Relaxed structures: TaCrN

In TaCrN, a fraction x of the Cr atoms was replaced by W. Every composition used one cell of 12 atoms with 4 of these sites, and the atoms and the lattice relaxed.

TaCrN (P4/nmm), relaxed in LDA (VASP):
{"group": "P4/nmm", "origin": 2, "cell": {"a": 2.977, "c": 7.239}, "sites": [["Cr", "2c", 0.25, 0.25, 0.0847], ["N", "2c", 0.25, 0.25, 0.3647], ["Ta", "2c", 0.25, 0.25, 0.678]]}

TaCrN (P4/nmm), relaxed in SCAN+rVV10 (VASP):
{"group": "P4/nmm", "origin": 2, "cell": {"a": 2.982, "c": 7.341}, "sites": [["Cr", "2c", 0.25, 0.25, 0.916], ["N", "2c", 0.25, 0.25, 0.6326], ["Ta", "2c", 0.25, 0.25, 0.3179]]}

TaCrN (P4/nmm), relaxed in HISS (our DFT code):
{"group": "P4/nmm", "origin": 2, "cell": {"a": 2.968, "c": 7.352}, "sites": [["Cr", "2c", 0.25, 0.25, 0.9169], ["N", "2c", 0.25, 0.25, 0.6306], ["Ta", "2c", 0.25, 0.25, 0.3176]]}

TaCrN (P4/nmm), relaxed in HSE06 (our DFT code):
{"group": "P4/nmm", "origin": 2, "cell": {"a": 2.982, "c": 7.345}, "sites": [["Cr", "2c", 0.25, 0.25, 0.9161], ["N", "2c", 0.25, 0.25, 0.6324], ["Ta", "2c", 0.25, 0.25, 0.3189]]}

Ta4Cr3WN4 (I4mm), relaxed in PBEsol (our DFT code):
{"group": "I4mm", "cell": {"a": 4.261, "c": 14.828}, "sites": [["Cr", "2a", 0, 0, 0.2937], ["Cr", "4b", 0, 0.5, 0.2035], ["N", "2a", 0, 0, 0.4329], ["N", "2a", 0, 0, 0.9371], ["N", "4b", 0, 0.5, 0.0669], ["Ta", "2a", 0, 0, 0.0887], ["Ta", "2a", 0, 0, 0.5864], ["Ta", "4b", 0, 0.5, 0.4143], ["W", "2a", 0, 0, 0.7919]]}

Ta4Cr3WN4 (I4mm), relaxed in HSE06 (our DFT code):
{"group": "I4mm", "cell": {"a": 4.253, "c": 14.939}, "sites": [["Cr", "2a", 0, 0, 0.2928], ["Cr", "4b", 0, 0.5, 0.2041], ["N", "2a", 0, 0, 0.4347], ["N", "2a", 0, 0, 0.9368], ["N", "4b", 0, 0.5, 0.0656], ["Ta", "2a", 0, 0, 0.0897], ["Ta", "2a", 0, 0, 0.589], ["Ta", "4b", 0, 0.5, 0.4132], ["W", "2a", 0, 0, 0.7912]]}

Ta2CrWN2 (P4mm), relaxed in r2SCAN (our DFT code):
{"group": "P4mm", "cell": {"a": 3.038, "c": 7.605}, "sites": [["Cr", "1a", 0, 0, 0.9011], ["N", "1a", 0, 0, 0.6306], ["N", "1b", 0.5, 0.5, 0.3754], ["Ta", "1a", 0, 0, 0.3312], ["Ta", "1b", 0.5, 0.5, 0.6765], ["W", "1b", 0.5, 0.5, 0.0851]]}

Ta2CrWN2 (P4mm), relaxed in PBEsol (our DFT code):
{"group": "P4mm", "cell": {"a": 3.031, "c": 7.529}, "sites": [["Cr", "1a", 0, 0, 0.9007], ["N", "1a", 0, 0, 0.6329], ["N", "1b", 0.5, 0.5, 0.374], ["Ta", "1a", 0, 0, 0.3343], ["Ta", "1b", 0.5, 0.5, 0.6731], ["W", "1b", 0.5, 0.5, 0.085]]}

Ta2CrWN2 (P4mm), relaxed in LDA (VASP):
{"group": "P4mm", "cell": {"a": 3.018, "c": 7.485}, "sites": [["Cr", "1a", 0, 0, 0.9016], ["N", "1a", 0, 0, 0.6333], ["N", "1b", 0.5, 0.5, 0.3736], ["Ta", "1a", 0, 0, 0.3344], ["Ta", "1b", 0.5, 0.5, 0.673], ["W", "1b", 0.5, 0.5, 0.0841]]}

Ta2CrWN2 (P4mm), relaxed in SCAN+rVV10 (VASP):
{"group": "P4mm", "cell": {"a": 3.023, "c": 7.58}, "sites": [["Cr", "1a", 0, 0, 0.9019], ["N", "1a", 0, 0, 0.63], ["N", "1b", 0.5, 0.5, 0.3761], ["Ta", "1a", 0, 0, 0.3301], ["Ta", "1b", 0.5, 0.5, 0.6774], ["W", "1b", 0.5, 0.5, 0.0845]]}

Ta2CrWN2 (P4mm), relaxed in HISS (our DFT code):
{"group": "P4mm", "cell": {"a": 3.016, "c": 7.578}, "sites": [["Cr", "1a", 0, 0, 0.9017], ["N", "1a", 0, 0, 0.6276], ["N", "1b", 0.5, 0.5, 0.3749], ["Ta", "1a", 0, 0, 0.3322], ["Ta", "1b", 0.5, 0.5, 0.6791], ["W", "1b", 0.5, 0.5, 0.0845]]}

Ta2CrWN2 (P4mm), relaxed in HSE06 (our DFT code):
{"group": "P4mm", "cell": {"a": 3.029, "c": 7.577}, "sites": [["Cr", "1a", 0, 0, 0.9017], ["N", "1a", 0, 0, 0.6296], ["N", "1b", 0.5, 0.5, 0.3743], ["Ta", "1a", 0, 0, 0.3328], ["Ta", "1b", 0.5, 0.5, 0.6773], ["W", "1b", 0.5, 0.5, 0.0844]]}

Ta4CrW3N4 (I4mm), relaxed in PBEsol (our DFT code):
{"group": "I4mm", "cell": {"a": 4.319, "c": 15.332}, "sites": [["Cr", "2a", 0, 0, 0.1997], ["N", "2a", 0, 0, 0.0659], ["N", "2a", 0, 0, 0.5618], ["N", "4b", 0, 0.5, 0.4376], ["Ta", "2a", 0, 0, 0.4175], ["Ta", "2a", 0, 0, 0.9188], ["Ta", "4b", 0, 0.5, 0.0838], ["W", "2a", 0, 0, 0.7007], ["W", "4b", 0, 0.5, 0.2964]]}

Ta4CrW3N4 (I4mm), relaxed in HSE06 (our DFT code):
{"group": "I4mm", "cell": {"a": 4.319, "c": 15.413}, "sites": [["Cr", "2a", 0, 0, 0.2005], ["N", "2a", 0, 0, 0.0638], ["N", "2a", 0, 0, 0.5617], ["N", "4b", 0, 0.5, 0.4379], ["Ta", "2a", 0, 0, 0.4168], ["Ta", "2a", 0, 0, 0.9174], ["Ta", "4b", 0, 0.5, 0.0853], ["W", "2a", 0, 0, 0.7008], ["W", "4b", 0, 0.5, 0.2963]]}

TaWN (P4/nmm), relaxed in SCAN+rVV10 (VASP):
{"group": "P4/nmm", "origin": 2, "cell": {"a": 3.064, "c": 7.832}, "sites": [["N", "2c", 0.25, 0.25, 0.6213], ["Ta", "2c", 0.25, 0.25, 0.3328], ["W", "2c", 0.25, 0.25, 0.9008]]}

TaWN (P4/nmm), relaxed in HISS (our DFT code):
{"group": "P4/nmm", "origin": 2, "cell": {"a": 3.06, "c": 7.826}, "sites": [["N", "2c", 0.25, 0.25, 0.6214], ["Ta", "2c", 0.25, 0.25, 0.3338], ["W", "2c", 0.25, 0.25, 0.9001]]}

TaWN (P4/nmm), relaxed in HSE06 (our DFT code):
{"group": "P4/nmm", "origin": 2, "cell": {"a": 3.072, "c": 7.832}, "sites": [["N", "2c", 0.25, 0.25, 0.6224], ["Ta", "2c", 0.25, 0.25, 0.3349], ["W", "2c", 0.25, 0.25, 0.9003]]}
